Relaxed structures: Hf4ZrC5

One point defect at a time was put into Hf4ZrC5: C vacancy (next to 6 Hf); Hf vacancy (site 2 of 2); Hf interstitial. The perfect cell has 30 atoms. Its lattice was held, and the atoms relaxed.

Hf4ZrC5 (C2/m), relaxed in r2SCAN:
{"group": "C2/m", "cell": {"a": 10.917, "b": 3.292, "c": 8.062, "beta": 119.51}, "sites": [["C", "2c", 0, 0, 0.5], ["C", "4i", 0.1012, 0.5, 0.8987], ["C", "4i", 0.2009, 0, 0.3019], ["Hf", "4i", 0.0998, 0.5, 0.4002], ["Hf", "4i", 0.2, 0, 0.7993], ["Zr", "2a", 0, 0, 0]]}

A neutral C vacancy (next to 6 Hf) in Hf4ZrC5 (C2/m), 30-atom cell, relaxed in r2SCAN:
{"group": "C2/m", "cell": {"a": 10.917, "b": 9.876, "c": 8.062, "beta": 119.51}, "sites": [["C", "4h", 0, 0.3319, 0.5], ["C", "4i", 0.1046, 0.5, 0.9034], ["C", "4i", 0.2001, 0, 0.3049], ["C", "8j", 0.1, 0.166, 0.8948], ["C", "8j", 0.2003, 0.3321, 0.3026], ["Hf", "4i", 0.1023, 0.5, 0.4026], ["Hf", "4i", 0.2076, 0, 0.813], ["Hf", "8j", 0.1024, 0.1722, 0.3938], ["Hf", "8j", 0.1974, 0.3319, 0.797], ["Zr", "2a", 0, 0, 0], ["Zr", "4g", 0, 0.3334, 0]]}

A neutral C vacancy (next to 6 Hf) in Hf4ZrC5 (C2/m), 30-atom cell, relaxed in PBEsol:
{"group": "C2/m", "cell": {"a": 10.833, "b": 9.802, "c": 8.0, "beta": 119.51}, "sites": [["C", "4h", 0, 0.3319, 0.5], ["C", "4i", 0.1042, 0.5, 0.9031], ["C", "4i", 0.2, 0, 0.3044], ["C", "8j", 0.1001, 0.1661, 0.8955], ["C", "8j", 0.2002, 0.3321, 0.3024], ["Hf", "4i", 0.1018, 0.5, 0.4019], ["Hf", "4i", 0.2072, 0, 0.8119], ["Hf", "8j", 0.1021, 0.1718, 0.3944], ["Hf", "8j", 0.1978, 0.332, 0.7974], ["Zr", "2a", 0, 0, 0], ["Zr", "4g", 0, 0.3335, 0]]}

A neutral Hf vacancy (site 2 of 2) in Hf4ZrC5 (C2/m), 30-atom cell, relaxed in r2SCAN:
29
Lattice="-5.4584 -4.938 0.0006 -5.4584 4.938 0.0006 3.9705 0 -7.0169" pbc="T T T"
Zr -1.481 -1.637 -6.979
Zr -6.946 0 -6.986
Zr -1.481 1.637 -6.979
C -3.047 0 -6.435
C -2.972 -3.274 -6.284
C -2.972 3.274 -6.284
Hf -4.425 -1.621 -5.604
Hf 0.957 0 -5.584
Hf -4.425 1.621 -5.604
C -0.418 -1.719 -4.94
C -5.919 0 -4.885
C -0.418 1.719 -4.94
Hf -1.987 -3.25 -4.207
Hf -1.987 3.25 -4.207
C -3.541 -1.715 -3.465
C 1.956 0 -3.522
C -3.541 1.715 -3.465
Hf -5.005 -3.316 -2.81
Hf -4.92 0 -2.829
Hf -5.005 3.316 -2.81
C -6.476 -1.663 -2.137
C -6.476 1.663 -2.137
C -0.949 0 -1.999
Hf -2.487 -1.638 -1.444
Hf -7.941 0 -1.44
Hf -2.487 1.638 -1.444
C -3.954 -3.288 -0.711
C -3.95 0 -0.709
C -3.954 3.288 -0.711

A neutral Hf vacancy (site 2 of 2) in Hf4ZrC5 (C2/m), 30-atom cell, relaxed in PBEsol:
29
Lattice="-5.4166 -4.9008 0.0004 -5.4166 4.9008 0.0004 3.9398 0 -6.9627" pbc="T T T"
Zr -1.471 -1.626 -6.931
Zr -6.892 0 -6.933
Zr -1.471 1.626 -6.931
C -3.017 0 -6.368
C -2.953 -3.253 -6.242
C -2.953 3.253 -6.242
Hf -4.396 -1.611 -5.561
Hf -4.396 1.611 -5.561
Hf 0.952 0 -5.546
C -0.425 -1.699 -4.897
C -5.881 0 -4.851
C -0.425 1.699 -4.897
Hf -1.972 -3.232 -4.176
Hf -1.972 3.232 -4.176
C 1.946 0 -3.492
C -3.506 -1.696 -3.445
C -3.506 1.696 -3.445
Hf -4.962 -3.288 -2.788
Hf -4.887 0 -2.801
Hf -4.962 3.288 -2.788
C -6.42 -1.647 -2.115
C -6.42 1.647 -2.115
C -0.947 0 -2
Hf -2.466 -1.627 -1.427
Hf -7.879 0 -1.427
Hf -2.466 1.627 -1.427
C -3.925 -3.263 -0.705
C -3.922 0 -0.703
C -3.925 3.263 -0.705

A neutral Hf interstitial in Hf4ZrC5 (C2/m), 30-atom cell, relaxed in r2SCAN:
31
Lattice="-5.4584 -4.938 0.0006 -5.4584 4.938 0.0006 3.9705 0 -7.0169" pbc="T T T"
Zr -1.533 -1.613 -7.013
Zr 3.925 -0.033 -7.014
C -3.03 -3.292 -6.319
C -3.041 -0.059 -6.324
C -3.041 3.351 -6.324
Hf -4.888 1.646 -5.678
Hf -4.486 -1.662 -5.622
Hf 0.972 0.016 -5.623
Hf -2.446 1.646 -5.342
C -0.527 -1.655 -4.876
C -5.986 0.01 -4.875
C -0.429 1.646 -4.902
Hf -2.062 -3.292 -4.187
Hf -1.923 -0.322 -3.945
Hf -1.923 3.614 -3.945
C -3.497 -4.885 -3.467
C -3.497 -1.699 -3.467
C -3.439 1.646 -3.518
Hf -4.898 -0.013 -2.851
Hf -4.898 3.304 -2.851
Hf -4.979 -3.292 -2.784
C -6.418 1.646 -2.166
C -6.425 -1.605 -2.063
C -0.967 -0.041 -2.064
Hf -2.479 -1.708 -1.353
Hf -7.938 0.062 -1.352
Hf -2.38 1.646 -1.42
C -3.894 -0.025 -0.759
C -3.894 3.317 -0.759
C -4.022 -3.292 -0.731
Zr -5.189 1.646 -0.416

A neutral Hf interstitial in Hf4ZrC5 (C2/m), 30-atom cell, relaxed in PBEsol:
31
Lattice="-5.4166 -4.9008 0.0004 -5.4166 4.9008 0.0004 3.9398 0 -6.9627" pbc="T T T"
Zr -1.515 -1.601 -6.956
Zr -1.515 4.868 -6.956
C -3.001 -3.267 -6.27
C -3.016 -0.065 -6.277
C -3.016 3.332 -6.277
Hf -4.453 -1.647 -5.577
Hf 0.964 0.013 -5.577
Hf -4.838 1.634 -5.631
Hf -2.417 1.634 -5.307
C -0.417 1.634 -4.863
C -0.525 -1.641 -4.84
C -5.941 0.008 -4.84
Hf -2.046 -3.267 -4.163
Hf -1.919 -0.315 -3.916
Hf -1.919 3.583 -3.916
C -3.415 1.634 -3.489
C -3.478 -4.843 -3.438
C -3.478 -1.691 -3.438
Hf -4.952 -3.267 -2.761
Hf -4.866 -0.014 -2.828
Hf -4.866 3.281 -2.828
C -6.37 1.634 -2.157
C -6.375 -1.591 -2.042
C -0.959 -0.042 -2.042
Hf -2.363 1.634 -1.408
Hf -2.458 -1.699 -1.346
Hf -7.874 0.065 -1.346
C -3.861 -0.031 -0.753
C -3.861 3.298 -0.753
C -3.994 -3.267 -0.727
Zr -5.148 1.634 -0.412
